Relaxed structures: Mo3VSe7Te

The amount of Sb in Mo3VSe7Te was varied, by putting it in place of one Se atom (site 7 of 7) in cells of 48 and 12 atoms. In each cell the atoms and the lattice relaxed.

Mo3VSe7Te (P3m1), spin-polarized, relaxed in rVV10 (our DFT code):
{"group": "P3m1", "cell": {"a": 3.392, "c": 26.29}, "sites": [["Mo", "1a", 0, 0, 0.377], ["Mo", "1b", "1/3", "2/3", 0.1315], ["Mo", "1b", "1/3", "2/3", 0.6247], ["Se", "1a", 0, 0, 0.1943], ["Se", "1a", 0, 0, 0.5611], ["Se", "1a", 0, 0, 0.6884], ["Se", "1b", "1/3", "2/3", 0.3134], ["Se", "1b", "1/3", "2/3", 0.4407], ["Se", "1b", "1/3", "2/3", 0.8093], ["Se", "1b", "1/3", "2/3", 0.9311], ["Te", "1a", 0, 0, 0.0583], ["V", "1a", 0, 0, 0.8701]]}

Mo3VSe7Te (P3m1), spin-polarized, relaxed in LDA (GPAW) (doubtful):
{"group": "P3m1", "cell": {"a": 3.276, "c": 25.224}, "sites": [["Mo", "1a", 0, 0, 0.3763], ["Mo", "1b", "1/3", "2/3", 0.1291], ["Mo", "1b", "1/3", "2/3", 0.6269], ["Se", "1a", 0, 0, 0.1934], ["Se", "1a", 0, 0, 0.5617], ["Se", "1a", 0, 0, 0.6921], ["Se", "1b", "1/3", "2/3", 0.3112], ["Se", "1b", "1/3", "2/3", 0.4415], ["Se", "1b", "1/3", "2/3", 0.8095], ["Se", "1b", "1/3", "2/3", 0.9329], ["Te", "1a", 0, 0, 0.0542], ["V", "1a", 0, 0, 0.8713]]}

Sb substituting for Se (site 7 of 7) in Mo3VSe7Te (P3m1), 3.57% Sb, spin-polarized, relaxed in rVV10 (our DFT code):
{"group": "P3m1", "cell": {"a": 6.804, "c": 26.27}, "sites": [["Mo", "1a", 0, 0, 0.3768], ["Mo", "1c", "2/3", "1/3", 0.1311], ["Mo", "1c", "2/3", "1/3", 0.626], ["Mo", "3d", 0.1667, 0.3333, 0.1311], ["Mo", "3d", 0.1681, 0.3362, 0.6268], ["Mo", "3d", 0.5001, 0.0003, 0.3767], ["Sb", "1a", 0, 0, 0.5525], ["Se", "1a", 0, 0, 0.1939], ["Se", "1a", 0, 0, 0.6886], ["Se", "1c", "2/3", "1/3", 0.3131], ["Se", "1c", "2/3", "1/3", 0.4405], ["Se", "1c", "2/3", "1/3", 0.8093], ["Se", "1c", "2/3", "1/3", 0.931], ["Se", "3d", 0.0002, 0.5001, 0.5629], ["Se", "3d", 0.1666, 0.3333, 0.3131], ["Se", "3d", 0.1666, 0.3333, 0.8092], ["Se", "3d", 0.1667, 0.3334, 0.9309], ["Se", "3d", 0.1667, 0.3334, 0.4402], ["Se", "3d", 0.5, 0, 0.1939], ["Se", "3d", 0.5012, 0.0023, 0.6901], ["Te", "1a", 0, 0, 0.0581], ["Te", "3d", 0, 0.5, 0.0581], ["V", "1a", 0, 0, 0.87], ["V", "3d", 0, 0.5, 0.8699]]}

Sb substituting for Se (site 7 of 7) in Mo3VSe7Te (P3m1), 3.57% Sb, spin-polarized, relaxed in r2SCAN+D3(BJ) (VASP):
{"group": "P3m1", "cell": {"a": 6.697, "c": 26.032}, "sites": [["Mo", "1a", 0, 0, 0.3775], ["Mo", "1c", "2/3", "1/3", 0.1314], ["Mo", "1c", "2/3", "1/3", 0.6251], ["Mo", "3d", 0.1667, 0.3333, 0.1314], ["Mo", "3d", 0.1683, 0.3366, 0.6259], ["Mo", "3d", 0.5001, 0.0002, 0.3775], ["Sb", "1a", 0, 0, 0.5526], ["Se", "1a", 0, 0, 0.1937], ["Se", "1a", 0, 0, 0.6872], ["Se", "1c", "2/3", "1/3", 0.3144], ["Se", "1c", "2/3", "1/3", 0.4406], ["Se", "1c", "2/3", "1/3", 0.8093], ["Se", "1c", "2/3", "1/3", 0.9304], ["Se", "3d", 0, 0.5, 0.1937], ["Se", "3d", 0.0003, 0.5001, 0.5626], ["Se", "3d", 0.1666, 0.3331, 0.4405], ["Se", "3d", 0.1667, 0.3333, 0.9303], ["Se", "3d", 0.1667, 0.3333, 0.3144], ["Se", "3d", 0.1667, 0.3334, 0.8092], ["Se", "3d", 0.5013, 0.0027, 0.6888], ["Te", "1a", 0, 0, 0.059], ["Te", "3d", 0, 0.5, 0.059], ["V", "1a", 0, 0, 0.8697], ["V", "3d", 0.5, 0, 0.8697]]}

Sb substituting for Se (site 7 of 7) in Mo3VSe7Te (P3m1), 14.3% Sb, spin-polarized, relaxed in rVV10 (our DFT code):
12
Lattice="1.6906 -2.9282 0 1.6906 2.9282 0 0 0 26.9846" pbc="T T T"
Te 0 0 1.565
Mo 1.691 0.976 3.493
Se 0 0 5.15
Se 1.691 0.976 8.288
Mo 0 0 9.964
Se 1.691 0.976 11.645
Sb 0 0 15.025
Mo 1.691 0.976 17.179
Se 0 0 18.821
Se 1.691 0.976 21.991
V 0 0 23.59
Se 1.691 0.976 25.198

Sb substituting for Se (site 7 of 7) in Mo3VSe7Te (P3m1), 14.3% Sb, spin-polarized, relaxed in LDA (GPAW) (doubtful):
12
Lattice="1.6329 -2.8282 0 1.6329 2.8282 0 0 0 25.7677" pbc="T T T"
Te 0 0 1.38
Mo 1.633 0.943 3.272
Se 0 0 4.9
Se 1.633 0.943 7.871
Mo 0 0 9.517
Se 1.633 0.943 11.169
Sb 0 0 14.335
Mo 1.633 0.943 16.438
Se 0 0 18.047
Se 1.633 0.943 21.001
V 0 0 22.561
Se 1.633 0.943 24.114

Sb substituting for Se (site 7 of 7) in Mo3VSe7Te (P3m1), 14.3% Sb, spin-polarized, relaxed in r2SCAN+D3(BJ) (VASP) (doubtful):
12
Lattice="1.6629 -2.8803 0 1.6629 2.8803 0 0 0 26.7978" pbc="T T T"
Te 0 0 1.579
Mo 1.663 0.96 3.473
Se 0 0 5.104
Se 1.663 0.96 8.248
Mo 0 0 9.896
Se 1.663 0.96 11.547
Sb 0 0 14.921
Mo 1.663 0.96 17.032
Se 0 0 18.651
Se 1.663 0.96 21.865
V 0 0 23.445
Se 1.663 0.96 25.027
